Relaxed structures: Ga3Al4As6Sb

In Ga3Al4As6Sb, every Ga atom was replaced by B or In. Each began in the structure of Ga3Al4As6Sb, and the atoms and the lattice relaxed within its symmetry.

Ga3Al4As6Sb (Imm2), relaxed in PBEsol (VASP):
{"group": "Imm2", "cell": {"a": 4.066, "b": 4.067, "c": 40.076}, "sites": [["Al", "2a", 0, 0, 0.1382], ["Al", "2a", 0, 0, 0.4285], ["Al", "2a", 0, 0, 0.5681], ["Al", "2a", 0, 0, 0.8586], ["As", "2b", 0, 0.5, 0.0333], ["As", "2b", 0, 0.5, 0.3238], ["As", "2b", 0, 0.5, 0.4634], ["As", "2b", 0, 0.5, 0.6031], ["As", "2b", 0, 0.5, 0.754], ["As", "2b", 0, 0.5, 0.8936], ["Ga", "2a", 0, 0, 0.2888], ["Ga", "2a", 0, 0, 0.7192], ["Ga", "2a", 0, 0, 0.9983], ["Sb", "2b", 0, 0.5, 0.1791]]}

B3Al4As6Sb (Imm2), relaxed in PBEsol (VASP):
{"group": "Imm2", "cell": {"a": 3.732, "b": 3.762, "c": 38.631}, "sites": [["Al", "2b", 0, 0.5, 0.1487], ["Al", "2b", 0, 0.5, 0.433], ["Al", "2b", 0, 0.5, 0.5707], ["Al", "2b", 0, 0.5, 0.855], ["As", "2a", 0, 0, 0.0308], ["As", "2a", 0, 0, 0.1882], ["As", "2a", 0, 0, 0.4724], ["As", "2a", 0, 0, 0.6095], ["As", "2a", 0, 0, 0.7459], ["As", "2a", 0, 0, 0.8936], ["B", "2b", 0, 0.5, 0.0017], ["B", "2b", 0, 0.5, 0.2749], ["B", "2b", 0, 0.5, 0.7172], ["Sb", "2a", 0, 0, 0.3083]]}

In3Al4As6Sb (Imm2), relaxed in PBEsol (VASP):
{"group": "Imm2", "cell": {"a": 4.182, "b": 4.194, "c": 41.351}, "sites": [["Al", "2a", 0, 0, 0.1346], ["Al", "2a", 0, 0, 0.4279], ["Al", "2a", 0, 0, 0.5687], ["Al", "2a", 0, 0, 0.8624], ["As", "2b", 0, 0.5, 0.0364], ["As", "2b", 0, 0.5, 0.33], ["As", "2b", 0, 0.5, 0.4601], ["As", "2b", 0, 0.5, 0.6015], ["As", "2b", 0, 0.5, 0.7539], ["As", "2b", 0, 0.5, 0.8951], ["In", "2a", 0, 0, 0.2919], ["In", "2a", 0, 0, 0.7162], ["In", "2a", 0, 0, 0.9983], ["Sb", "2b", 0, 0.5, 0.1728]]}

In3Al4As6Sb (Imm2), relaxed in r2SCAN (VASP):
{"group": "Imm2", "cell": {"a": 4.183, "b": 4.195, "c": 41.501}, "sites": [["Al", "2a", 0, 0, 0.1345], ["Al", "2a", 0, 0, 0.4279], ["Al", "2a", 0, 0, 0.5687], ["Al", "2a", 0, 0, 0.8625], ["As", "2b", 0, 0.5, 0.0365], ["As", "2b", 0, 0.5, 0.3303], ["As", "2b", 0, 0.5, 0.46], ["As", "2b", 0, 0.5, 0.6014], ["As", "2b", 0, 0.5, 0.754], ["As", "2b", 0, 0.5, 0.8951], ["In", "2a", 0, 0, 0.292], ["In", "2a", 0, 0, 0.7162], ["In", "2a", 0, 0, 0.9983], ["Sb", "2b", 0, 0.5, 0.1726]]}

In3Al4As6Sb (Imm2), held on the lattice of Ga3Al4As6Sb, relaxed in HSE06 (VASP):
{"group": "Imm2", "cell": {"a": 4.066, "b": 4.067, "c": 40.167}, "sites": [["Al", "2a", 0, 0, 0.1342], ["Al", "2a", 0, 0, 0.4279], ["Al", "2a", 0, 0, 0.5687], ["Al", "2a", 0, 0, 0.8626], ["As", "2b", 0, 0.5, 0.0366], ["As", "2b", 0, 0.5, 0.3305], ["As", "2b", 0, 0.5, 0.4599], ["As", "2b", 0, 0.5, 0.6014], ["As", "2b", 0, 0.5, 0.754], ["As", "2b", 0, 0.5, 0.8952], ["In", "2a", 0, 0, 0.2921], ["In", "2a", 0, 0, 0.7161], ["In", "2a", 0, 0, 0.9983], ["Sb", "2b", 0, 0.5, 0.1725]]}

In3Al4As6Sb (Imm2), held on the lattice of Ga3Al4As6Sb, relaxed in PBEsol (VASP):
{"group": "Imm2", "cell": {"a": 4.066, "b": 4.067, "c": 40.076}, "sites": [["Al", "2b", 0, 0.5, 0.1342], ["Al", "2b", 0, 0.5, 0.4279], ["Al", "2b", 0, 0.5, 0.5686], ["Al", "2b", 0, 0.5, 0.8626], ["As", "2a", 0, 0, 0.0366], ["As", "2a", 0, 0, 0.3305], ["As", "2a", 0, 0, 0.46], ["As", "2a", 0, 0, 0.6013], ["As", "2a", 0, 0, 0.7541], ["As", "2a", 0, 0, 0.8952], ["In", "2b", 0, 0.5, 0.2921], ["In", "2b", 0, 0.5, 0.7162], ["In", "2b", 0, 0.5, 0.9983], ["Sb", "2a", 0, 0, 0.1726]]}

In3Al4As6Sb (Imm2), held on the lattice of Ga3Al4As6Sb, relaxed in r2SCAN (VASP):
{"group": "Imm2", "cell": {"a": 4.065, "b": 4.067, "c": 40.118}, "sites": [["Al", "2a", 0, 0, 0.134], ["Al", "2a", 0, 0, 0.4279], ["Al", "2a", 0, 0, 0.5686], ["Al", "2a", 0, 0, 0.8627], ["As", "2b", 0, 0.5, 0.0367], ["As", "2b", 0, 0.5, 0.3307], ["As", "2b", 0, 0.5, 0.4598], ["As", "2b", 0, 0.5, 0.6012], ["As", "2b", 0, 0.5, 0.7541], ["As", "2b", 0, 0.5, 0.8953], ["In", "2a", 0, 0, 0.2922], ["In", "2a", 0, 0, 0.7162], ["In", "2a", 0, 0, 0.9982], ["Sb", "2b", 0, 0.5, 0.1724]]}
